Relaxed structures: ZnHfN2

In ZnHfN2, every Zn atom was replaced by Ca, Cd or Hg. Each began in the structure of ZnHfN2, and the atoms and the lattice relaxed within its symmetry.

ZnHfN2 (R-3m), relaxed in r2SCAN (VASP):
{"group": "R-3m", "cell": {"a": 3.316, "c": 17.292}, "sites": [["Hf", "3b", 0, 0, 0.5], ["N", "6c", 0, 0, 0.1047], ["Zn", "3a", 0, 0, 0]]}

ZnHfN2 (R-3m), relaxed in PBEsol (VASP):
{"group": "R-3m", "cell": {"a": 3.301, "c": 17.239}, "sites": [["Hf", "3b", 0, 0, 0.5], ["N", "6c", 0, 0, 0.1047], ["Zn", "3a", 0, 0, 0]]}

ZnHfN2 (R-3m), relaxed in SOGGA (VASP):
{"group": "R-3m", "cell": {"a": 3.292, "c": 17.217}, "sites": [["Hf", "3b", 0, 0, 0.5], ["N", "6c", 0, 0, 0.1046], ["Zn", "3a", 0, 0, 0]]}

ZnHfN2 (R-3m), relaxed in PBE0-1/3 (VASP):
{"group": "R-3m", "cell": {"a": 3.308, "c": 17.259}, "sites": [["Hf", "3b", 0, 0, 0.5], ["N", "6c", 0, 0, 0.1047], ["Zn", "3a", 0, 0, 0]]}

ZnHfN2 (R-3m), relaxed in LDA (SIESTA):
{"group": "R-3m", "cell": {"a": 3.274, "c": 17.133}, "sites": [["Hf", "3b", 0, 0, 0.5], ["N", "6c", 0, 0, 0.1045], ["Zn", "3a", 0, 0, 0]]}

CaHfN2 (R-3m), unstable to distortion according to a learned potential, relaxed in r2SCAN (VASP):
{"group": "R-3m", "cell": {"a": 3.367, "c": 19.441}, "sites": [["Ca", "3a", 0, 0, 0], ["Hf", "3b", 0, 0, 0.5], ["N", "6c", 0, 0, 0.1122]]}

CaHfN2 (R-3m), unstable to distortion according to a learned potential, relaxed in PBEsol (VASP):
{"group": "R-3m", "cell": {"a": 3.352, "c": 19.316}, "sites": [["Ca", "3a", 0, 0, 0], ["Hf", "3b", 0, 0, 0.5], ["N", "6c", 0, 0, 0.1123]]}

CaHfN2 (R-3m), unstable to distortion according to a learned potential, relaxed in SOGGA (VASP):
{"group": "R-3m", "cell": {"a": 3.346, "c": 19.289}, "sites": [["Ca", "3a", 0, 0, 0], ["Hf", "3b", 0, 0, 0.5], ["N", "6c", 0, 0, 0.1124]]}

CaHfN2 (R-3m), unstable to distortion according to a learned potential, relaxed in LDA (SIESTA):
{"group": "R-3m", "cell": {"a": 3.324, "c": 19.17}, "sites": [["Ca", "3a", 0, 0, 0], ["Hf", "3b", 0, 0, 0.5], ["N", "6c", 0, 0, 0.1121]]}

CdHfN2 (R-3m), unstable to distortion according to a learned potential, relaxed in r2SCAN (VASP):
{"group": "R-3m", "cell": {"a": 3.33, "c": 18.59}, "sites": [["Cd", "3a", 0, 0, 0], ["Hf", "3b", 0, 0, 0.5], ["N", "6c", 0, 0, 0.1095]]}

CdHfN2 (R-3m), unstable to distortion according to a learned potential, relaxed in PBEsol (VASP):
{"group": "R-3m", "cell": {"a": 3.315, "c": 18.497}, "sites": [["Cd", "3a", 0, 0, 0], ["Hf", "3b", 0, 0, 0.5], ["N", "6c", 0, 0, 0.1094]]}

CdHfN2 (R-3m), unstable to distortion according to a learned potential, relaxed in SOGGA (VASP):
{"group": "R-3m", "cell": {"a": 3.307, "c": 18.464}, "sites": [["Cd", "3a", 0, 0, 0], ["Hf", "3b", 0, 0, 0.5], ["N", "6c", 0, 0, 0.1094]]}

CdHfN2 (R-3m), unstable to distortion according to a learned potential, relaxed in LDA (SIESTA):
{"group": "R-3m", "cell": {"a": 3.287, "c": 18.366}, "sites": [["Cd", "3a", 0, 0, 0], ["Hf", "3b", 0, 0, 0.5], ["N", "6c", 0, 0, 0.1091]]}

HgHfN2 (R-3m), relaxed in PBEsol (VASP):
{"group": "R-3m", "cell": {"a": 3.316, "c": 18.576}, "sites": [["Hf", "3b", 0, 0, 0.5], ["Hg", "3a", 0, 0, 0], ["N", "6c", 0, 0, 0.1095]]}

HgHfN2 (R-3m), relaxed in SOGGA (VASP):
{"group": "R-3m", "cell": {"a": 3.307, "c": 18.539}, "sites": [["Hf", "3b", 0, 0, 0.5], ["Hg", "3a", 0, 0, 0], ["N", "6c", 0, 0, 0.1094]]}

HgHfN2 (R-3m), relaxed in PBE0-1/3 (VASP):
{"group": "R-3m", "cell": {"a": 3.327, "c": 18.526}, "sites": [["Hf", "3b", 0, 0, 0.5], ["Hg", "3a", 0, 0, 0], ["N", "6c", 0, 0, 0.1095]]}

HgHfN2 (R-3m), relaxed in LDA (SIESTA):
{"group": "R-3m", "cell": {"a": 3.281, "c": 18.354}, "sites": [["Hf", "3b", 0, 0, 0.5], ["Hg", "3a", 0, 0, 0], ["N", "6c", 0, 0, 0.1091]]}

CdHfN2 (R-3m), held on the lattice of ZnHfN2, relaxed in r2SCAN (VASP):
{"group": "R-3m", "cell": {"a": 3.316, "c": 17.292}, "sites": [["Cd", "3a", 0, 0, 0], ["Hf", "3b", 0, 0, 0.5], ["N", "6c", 0, 0, 0.1116]]}

CdHfN2 (R-3m), held on the lattice of ZnHfN2, relaxed in PBEsol (VASP):
{"group": "R-3m", "cell": {"a": 3.301, "c": 17.239}, "sites": [["Cd", "3a", 0, 0, 0], ["Hf", "3b", 0, 0, 0.5], ["N", "6c", 0, 0, 0.1115]]}

CdHfN2 (R-3m), held on the lattice of ZnHfN2, relaxed in SOGGA (VASP):
{"group": "R-3m", "cell": {"a": 3.292, "c": 17.217}, "sites": [["Cd", "3a", 0, 0, 0], ["Hf", "3b", 0, 0, 0.5], ["N", "6c", 0, 0, 0.1115]]}

CdHfN2 (R-3m), held on the lattice of ZnHfN2, relaxed in LDA (SIESTA):
{"group": "R-3m", "cell": {"a": 3.274, "c": 17.134}, "sites": [["Cd", "3a", 0, 0, 0], ["Hf", "3b", 0, 0, 0.5], ["N", "6c", 0, 0, 0.1111]]}
